Relaxed structures: In2GaAsSb2

Biaxial strain was applied to In2GaAsSb2 in the (010) plane. Positive strain is tensile. Indices refer to the conventional cell of the ordered crystal (Imm2). The atoms and the rest of the lattice relaxed, so that the only stress is the imposed one.

In2GaAsSb2 (Imm2), +1.2% biaxial strain in the (010) plane, relaxed in r2SCAN (VASP):
{"group": "Imm2", "cell": {"a": 4.474, "b": 13.24, "c": 6.332}, "sites": [["As", "2b", 0, 0.5, 0.2745], ["Ga", "2a", 0, 0, 0.9813], ["In", "4d", 0, 0.3442, 0.0096], ["Sb", "4d", 0, 0.1593, 0.2376]]}

In2GaAsSb2 (Imm2), +1.2% biaxial strain in the (010) plane, relaxed in PBEsol (VASP):
{"group": "Imm2", "cell": {"a": 4.457, "b": 13.169, "c": 6.3}, "sites": [["As", "2b", 0, 0.5, 0.7249], ["Ga", "2a", 0, 0, 0.0195], ["In", "4d", 0, 0.3443, 0.9907], ["Sb", "4d", 0, 0.1593, 0.7622]]}

In2GaAsSb2 (Imm2), +2.4% biaxial strain in the (010) plane, relaxed in r2SCAN (VASP):
{"group": "Imm2", "cell": {"a": 4.527, "b": 13.151, "c": 6.407}, "sites": [["As", "2b", 0, 0.5, 0.7251], ["Ga", "2a", 0, 0, 0.0191], ["In", "4d", 0, 0.3444, 0.9922], ["Sb", "4d", 0, 0.1592, 0.7607]]}

In2GaAsSb2 (Imm2), +2.4% biaxial strain in the (010) plane, relaxed in PBEsol (VASP):
{"group": "Imm2", "cell": {"a": 4.51, "b": 13.079, "c": 6.375}, "sites": [["As", "2b", 0, 0.5, 0.2756], ["Ga", "2a", 0, 0, 0.9798], ["In", "4d", 0, 0.3444, 0.0077], ["Sb", "4d", 0, 0.1592, 0.2396]]}

In2GaAsSb2 (Imm2), +3.6% biaxial strain in the (010) plane, relaxed in r2SCAN (VASP):
{"group": "Imm2", "cell": {"a": 4.58, "b": 13.079, "c": 6.483}, "sites": [["As", "2b", 0, 0.5, 0.275], ["Ga", "2a", 0, 0, 0.9808], ["In", "4d", 0, 0.3445, 0.0065], ["Sb", "4d", 0, 0.1593, 0.2406]]}

In2GaAsSb2 (Imm2), +3.6% biaxial strain in the (010) plane, relaxed in PBEsol (VASP):
{"group": "Imm2", "cell": {"a": 4.563, "b": 13.002, "c": 6.449}, "sites": [["As", "2b", 0, 0.5, 0.7242], ["Ga", "2a", 0, 0, 0.0205], ["In", "4d", 0, 0.3445, 0.9936], ["Sb", "4d", 0, 0.1592, 0.759]]}

In2GaAsSb2 (Imm2), +3.6% biaxial strain in the (010) plane, other dimensions held, relaxed in r2SCAN (VASP):
{"group": "Imm2", "cell": {"a": 4.58, "b": 13.333, "c": 6.483}, "sites": [["As", "2b", 0, 0.5, 0.2733], ["Ga", "2a", 0, 0, 0.9821], ["In", "4d", 0, 0.3442, 0.0078], ["Sb", "4d", 0, 0.1593, 0.2395]]}

In2GaAsSb2 (Imm2), +3.6% biaxial strain in the (010) plane, other dimensions held, relaxed in PBEsol (VASP):
{"group": "Imm2", "cell": {"a": 4.563, "b": 13.273, "c": 6.449}, "sites": [["As", "2b", 0, 0.5, 0.7262], ["Ga", "2a", 0, 0, 0.019], ["In", "4d", 0, 0.3442, 0.9921], ["Sb", "4d", 0, 0.1594, 0.7603]]}
